Relaxed structures: BiRuO3

In BiRuO3, one Bi atom in 6 was replaced by Cd or Sn. All runs used one cell of 30 atoms, in which the atoms and the lattice relaxed.

Cd substituting for Bi in BiRuO3 (R3c), 1 in 6, relaxed in PBEsol (VASP):
30
Lattice="-5.6876 0 0 -2.8438 -4.9256 0 0 0 12.534" pbc="T T T"
Ru -5.688 -3.284 0.734
O -4.389 -4.637 1.54
O -7.509 -3.731 1.54
O -5.165 -1.483 1.54
Bi -2.844 -1.642 1.776
Ru 0 0 2.814
O -3.374 -3.137 3.643
O -1.284 -1.354 3.643
O -3.873 -0.435 3.643
Bi -5.688 -3.284 3.871
Ru -2.844 -1.642 4.905
O -5.064 -4.789 5.72
O -7.303 -3.071 5.72
O -4.696 -1.991 5.72
Cd 0 0 5.899
Ru -5.688 -3.284 6.901
O -6.794 -4.527 8.016
O -4.058 -3.621 8.016
O -6.211 -1.704 8.016
Bi -2.844 -1.642 8.089
Ru 0 0 8.994
O -2.347 -3.173 9.939
O -4.418 -1.307 9.939
O -1.766 -0.446 9.939
Bi -5.688 -3.284 10.093
Ru -2.844 -1.642 11.198
O -6.199 -4.775 12.003
O -4.14 -2.981 12.003
O -6.724 -2.095 12.003
Bi 0 0 12.208

Sn substituting for Bi in BiRuO3 (R3c), 1 in 6, relaxed in PBEsol (VASP):
30
Lattice="-5.7238 0 0 -2.8619 -4.957 0 0 0 12.2982" pbc="T T T"
Ru -5.724 -3.305 0.781
O -4.404 -4.664 1.58
O -7.561 -3.767 1.58
O -5.206 -1.482 1.58
Bi -2.862 -1.652 1.729
Ru 0 0 2.905
O -3.411 -3.111 3.593
O -1.324 -1.399 3.593
O -3.85 -0.447 3.593
Bi -5.724 -3.305 3.784
Ru -2.862 -1.652 4.855
O -5.098 -4.81 5.634
O -7.34 -3.094 5.634
O -4.733 -2.01 5.634
Sn 0 0 5.888
Ru -5.724 -3.305 6.877
O -7.05 -4.7 7.611
O -3.852 -3.756 7.611
O -6.269 -1.458 7.611
Bi -2.862 -1.652 7.829
Ru 0 0 8.923
O -2.332 -3.143 9.717
O -4.418 -1.366 9.717
O -1.836 -0.448 9.717
Bi -5.724 -3.305 9.926
Ru -2.862 -1.652 10.986
O -6.245 -4.795 11.794
O -4.172 -3.011 11.794
O -6.754 -2.108 11.794
Bi 0 0 12.027
